Relaxed structures: GeSi4

A uniaxial stress strained GeSi4 along [1-100]. Positive strain is tensile. Indices refer to the conventional cell of the ordered crystal (R-3m). On the cubic axes of the simpler crystal in which Si and Ge aren't told apart, [1-100] is of the type <211>. The atoms and the rest of the lattice relaxed, so that the only stress is the imposed one.

GeSi4 (R-3m), relaxed in optB88-vdW (CP2K):
{"group": "R-3m", "cell": {"a": 3.905, "c": 47.798}, "sites": [["Ge", "6c", 0, 0, 0.0261], ["Si", "6c", 0, 0, 0.1748], ["Si", "6c", 0, 0, 0.2243], ["Si", "6c", 0, 0, 0.3768], ["Si", "6c", 0, 0, 0.4262]]}

GeSi4 (R-3m), -1.5% uniaxial strain along [1-100], relaxed in PBE (Quantum ESPRESSO):
{"group": "C2/m", "cell": {"a": 6.66, "b": 3.918, "c": 16.102, "beta": 97.68}, "sites": [["Ge", "4i", 0.025, 0, 0.0778], ["Si", "4i", 0.0746, 0.5, 0.722], ["Si", "4i", 0.1228, 0.5, 0.87], ["Si", "4i", 0.1755, 0, 0.5245], ["Si", "4i", 0.2236, 0, 0.6729]]}

GeSi4 (R-3m), -1.5% uniaxial strain along [1-100], relaxed in optB88-vdW (CP2K):
{"group": "C2/m", "cell": {"a": 6.658, "b": 3.92, "c": 16.109, "beta": 97.66}, "sites": [["Ge", "4i", 0.0251, 0, 0.0781], ["Si", "4i", 0.0745, 0.5, 0.7216], ["Si", "4i", 0.1226, 0.5, 0.8694], ["Si", "4i", 0.1755, 0, 0.5245], ["Si", "4i", 0.2236, 0, 0.6727]]}

GeSi4 (R-3m), -0.75% uniaxial strain along [1-100], relaxed in PBE (Quantum ESPRESSO):
{"group": "C2/m", "cell": {"a": 6.711, "b": 3.911, "c": 16.092, "beta": 97.87}, "sites": [["Ge", "4i", 0.0255, 0, 0.0779], ["Si", "4i", 0.0742, 0.5, 0.7219], ["Si", "4i", 0.1231, 0.5, 0.8701], ["Si", "4i", 0.1751, 0, 0.5244], ["Si", "4i", 0.224, 0, 0.673]]}

GeSi4 (R-3m), -0.75% uniaxial strain along [1-100], relaxed in optB88-vdW (CP2K):
{"group": "C2/m", "cell": {"a": 6.709, "b": 3.913, "c": 16.101, "beta": 97.85}, "sites": [["Ge", "4i", 0.0256, 0, 0.0782], ["Si", "4i", 0.0741, 0.5, 0.7215], ["Si", "4i", 0.1229, 0.5, 0.8695], ["Si", "4i", 0.1751, 0, 0.5244], ["Si", "4i", 0.2239, 0, 0.6728]]}

GeSi4 (R-3m), +0.75% uniaxial strain along [1-100], relaxed in PBE (Quantum ESPRESSO):
{"group": "C2/m", "cell": {"a": 6.812, "b": 3.896, "c": 16.071, "beta": 98.24}, "sites": [["Ge", "4i", 0.0265, 0, 0.0781], ["Si", "4i", 0.0736, 0.5, 0.7217], ["Si", "4i", 0.1237, 0.5, 0.8703], ["Si", "4i", 0.1744, 0, 0.5242], ["Si", "4i", 0.2247, 0, 0.6732]]}

GeSi4 (R-3m), +0.75% uniaxial strain along [1-100], relaxed in optB88-vdW (CP2K):
{"group": "C2/m", "cell": {"a": 6.81, "b": 3.899, "c": 16.083, "beta": 98.22}, "sites": [["Ge", "4i", 0.0265, 0, 0.0784], ["Si", "4i", 0.0735, 0.5, 0.7213], ["Si", "4i", 0.1234, 0.5, 0.8697], ["Si", "4i", 0.1745, 0, 0.5242], ["Si", "4i", 0.2246, 0, 0.673]]}

GeSi4 (R-3m), +1.5% uniaxial strain along [1-100], relaxed in PBE (Quantum ESPRESSO):
{"group": "C2/m", "cell": {"a": 6.863, "b": 3.889, "c": 16.06, "beta": 98.42}, "sites": [["Ge", "4i", 0.0269, 0, 0.0782], ["Si", "4i", 0.0733, 0.5, 0.7216], ["Si", "4i", 0.124, 0.5, 0.8704], ["Si", "4i", 0.1741, 0, 0.5241], ["Si", "4i", 0.225, 0, 0.6733]]}

GeSi4 (R-3m), +1.5% uniaxial strain along [1-100], relaxed in optB88-vdW (CP2K):
{"group": "C2/m", "cell": {"a": 6.861, "b": 3.893, "c": 16.074, "beta": 98.39}, "sites": [["Ge", "4i", 0.0269, 0, 0.0785], ["Si", "4i", 0.0733, 0.5, 0.7212], ["Si", "4i", 0.1237, 0.5, 0.8698], ["Si", "4i", 0.1742, 0, 0.5241], ["Si", "4i", 0.2249, 0, 0.673]]}

GeSi4 (R-3m), +1.5% uniaxial strain along [1-100], other dimensions held, relaxed in PBE (Quantum ESPRESSO):
{"group": "C2/m", "cell": {"a": 6.863, "b": 3.904, "c": 16.087, "beta": 98.18}, "sites": [["Ge", "4i", 0.0269, 0, 0.0783], ["Si", "4i", 0.0733, 0.5, 0.7216], ["Si", "4i", 0.1239, 0.5, 0.8703], ["Si", "4i", 0.1742, 0, 0.5242], ["Si", "4i", 0.2249, 0, 0.6733]]}

GeSi4 (R-3m), +1.5% uniaxial strain along [1-100], other dimensions held, relaxed in optB88-vdW (CP2K):
{"group": "C2/m", "cell": {"a": 6.861, "b": 3.903, "c": 16.095, "beta": 98.17}, "sites": [["Ge", "4i", 0.027, 0, 0.0785], ["Si", "4i", 0.0732, 0.5, 0.7212], ["Si", "4i", 0.1236, 0.5, 0.8697], ["Si", "4i", 0.1742, 0, 0.5242], ["Si", "4i", 0.2248, 0, 0.673]]}
